Relaxed structures: HfAl

The outermost plane of Hf on both faces of a (110) film of HfAl was replaced by Ti, Zr or Ta. The film has 16 atoms in its cell. They relaxed, at the in-plane lattice that an earlier step gave it.

A (110) film of HfAl, about 12 Å thick, relaxed in PBEsol (VASP):
16
Lattice="4.2746 0 0 0 5.6332 0 0 0 24.3245" pbc="T T F"
Hf 3.206 1.782 6.775
Al 3.206 4.507 7.343
Al 1.069 0.293 7.767
Hf 1.069 3.007 8.545
Hf 3.206 0.811 9.587
Al 3.206 3.542 10.386
Al 1.069 4.983 10.858
Hf 1.069 2.117 11.635
Hf 3.206 5.475 12.69
Al 3.206 2.608 13.466
Al 1.069 4.049 13.938
Hf 1.069 1.147 14.737
Hf 3.206 4.584 15.78
Al 3.206 1.665 16.557
Al 1.069 3.084 16.982
Hf 1.069 0.176 17.549

A (110) film of HfAl, about 12 Å thick, with Ti for the outermost Hf, relaxed in PBEsol (VASP):
16
Lattice="4.2746 0 0 0 5.6332 0 0 0 23.8229" pbc="T T F"
Ti 3.206 1.782 6.674
Al 3.206 4.479 7.119
Al 1.069 0.311 7.481
Hf 1.069 3.004 8.299
Hf 3.206 0.81 9.334
Al 3.206 3.541 10.129
Al 1.069 4.983 10.603
Hf 1.069 2.119 11.385
Hf 3.206 5.472 12.438
Al 3.206 2.608 13.22
Al 1.069 4.05 13.694
Hf 1.069 1.148 14.489
Hf 3.206 4.587 15.524
Al 3.206 1.647 16.342
Al 1.069 3.112 16.704
Ti 1.069 0.176 17.149

A (110) film of HfAl, about 12 Å thick, with Zr for the outermost Hf, relaxed in PBEsol (VASP):
16
Lattice="4.2746 0 0 0 5.6332 0 0 0 23.8229" pbc="T T F"
Zr 3.206 1.745 6.463
Al 3.206 4.471 7.138
Al 1.069 0.264 7.53
Hf 1.069 2.983 8.304
Hf 3.206 0.814 9.337
Al 3.206 3.545 10.136
Al 1.069 4.986 10.604
Hf 1.069 2.118 11.384
Hf 3.206 5.473 12.439
Al 3.206 2.605 13.219
Al 1.069 4.046 13.687
Hf 1.069 1.144 14.486
Hf 3.206 4.608 15.519
Al 3.206 1.694 16.293
Al 1.069 3.12 16.685
Zr 1.069 0.213 17.36

A (110) film of HfAl, about 12 Å thick, with Ta for the outermost Hf, relaxed in PBEsol (VASP):
16
Lattice="4.2746 0 0 0 5.6332 0 0 0 23.8229" pbc="T T F"
Ta 3.206 1.854 6.716
Al 3.206 4.553 7.004
Al 1.069 0.373 7.423
Hf 1.069 3.077 8.27
Hf 3.206 0.825 9.31
Al 3.206 3.55 10.126
Al 1.069 4.998 10.61
Hf 1.069 2.124 11.364
Hf 3.206 5.467 12.459
Al 3.206 2.594 13.213
Al 1.069 4.041 13.697
Hf 1.069 1.133 14.513
Hf 3.206 4.514 15.552
Al 3.206 1.585 16.4
Al 1.069 3.038 16.819
Ta 1.069 0.104 17.107
